Relaxed structures: Li2ZnIn2Se4S

In Li2ZnIn2Se4S, a fraction x of the In atoms was replaced by Sc. Every composition used one cell of 10 atoms with 2 of these sites, and the atoms and the lattice relaxed.

Li2ZnIn2Se4S (Cm), relaxed in r2SCAN:
{"group": "Cm", "cell": {"a": 21.335, "b": 4.108, "c": 5.874, "beta": 105.83}, "sites": [["In", "2a", 0.0937, 0.5, 0.5876], ["In", "2a", 0.3018, 0.5, 0.7753], ["Li", "2a", 0.2005, 0, 0.1888], ["Li", "2a", 0.4972, 0.5, 0.0241], ["S", "2a", 0.4976, 0, 0.2428], ["Se", "2a", 0.0974, 0, 0.8599], ["Se", "2a", 0.1974, 0.5, 0.4295], ["Se", "2a", 0.3056, 0, 0.0574], ["Se", "2a", 0.4049, 0.5, 0.626], ["Zn", "2a", 0.409, 0, 0.3918]]}

Li2ZnScInSe4S (Cm), relaxed in PBEsol (doubtful: two programs disagree under PBEsol):
{"group": "Cm", "cell": {"a": 21.252, "b": 4.091, "c": 5.796, "beta": 105.71}, "sites": [["In", "2a", 0.3025, 0.5, 0.8302], ["Li", "2a", 0.1996, 0, 0.2125], ["Li", "2a", 0.498, 0.5, 0.9686], ["S", "2a", 0.4985, 0, 0.749], ["Sc", "2a", 0.0937, 0.5, 0.6011], ["Se", "2a", 0.0965, 0, 0.3421], ["Se", "2a", 0.1966, 0.5, 0.9622], ["Se", "2a", 0.3052, 0, 0.5505], ["Se", "2a", 0.4062, 0.5, 0.1847], ["Zn", "2a", 0.4085, 0, 0.4264]]}

Li2ZnSc2Se4S (Cm), relaxed in PBEsol:
{"group": "Cm", "cell": {"a": 21.226, "b": 4.084, "c": 5.819, "beta": 105.78}, "sites": [["Li", "2a", 0.2002, 0, 0.1853], ["Li", "2a", 0.497, 0.5, 0.0221], ["S", "2a", 0.4982, 0, 0.2456], ["Sc", "2a", 0.0935, 0.5, 0.5829], ["Sc", "2a", 0.3015, 0.5, 0.7807], ["Se", "2a", 0.0967, 0, 0.848], ["Se", "2a", 0.1983, 0.5, 0.4407], ["Se", "2a", 0.3073, 0, 0.0542], ["Se", "2a", 0.4026, 0.5, 0.6265], ["Zn", "2a", 0.4099, 0, 0.3971]]}
